Relaxed structures: PbTe

Films of PbTe with (001) faces were cut to different thicknesses. Each has the bulk's composition, and bare surfaces. The in-plane lattice was held at the bulk's, and all atoms relaxed.

The (001) surface of PbTe (Fm-3m), 9.8 Å film, relaxed in PBE (GPAW):
6
Lattice="4.6345 0 0 0 4.6345 0 0 0 19.5627" pbc="T T F"
Te 2.317 2.317 6.539
Pb 0 0 6.659
Te 0 0 9.781
Pb 2.317 2.317 9.781
Pb 0 0 12.904
Te 2.317 2.317 13.024

The (001) surface of PbTe (Fm-3m), 13.1 Å film, relaxed in PBE (GPAW):
8
Lattice="4.6345 0 0 0 4.6345 0 0 0 22.844" pbc="T T F"
Te 2.317 2.317 6.444
Pb 0 0 6.714
Pb 2.317 2.317 9.542
Te 0 0 9.776
Te 2.317 2.317 13.068
Pb 0 0 13.302
Pb 2.317 2.317 16.13
Te 0 0 16.4

The (001) surface of PbTe (Fm-3m), 16.4 Å film, relaxed in PBE (GPAW):
10
Lattice="4.6345 0 0 0 4.6345 0 0 0 26.1254" pbc="T T F"
Te 2.317 2.317 6.512
Pb 0 0 6.691
Pb 2.317 2.317 9.673
Te 0 0 9.775
Pb 0 0 13.063
Te 2.317 2.317 13.063
Te 0 0 16.35
Pb 2.317 2.317 16.452
Pb 0 0 19.434
Te 2.317 2.317 19.614

The (001) surface of PbTe (Fm-3m), 19.7 Å film, relaxed in PBE (GPAW):
12
Lattice="4.6345 0 0 0 4.6345 0 0 0 29.4067" pbc="T T F"
Te 2.317 2.317 6.457
Pb 0 0 6.697
Pb 2.317 2.317 9.577
Te 0 0 9.768
Te 2.317 2.317 13.043
Pb 0 0 13.194
Pb 2.317 2.317 16.212
Te 0 0 16.364
Te 2.317 2.317 19.639
Pb 0 0 19.83
Pb 2.317 2.317 22.71
Te 0 0 22.95
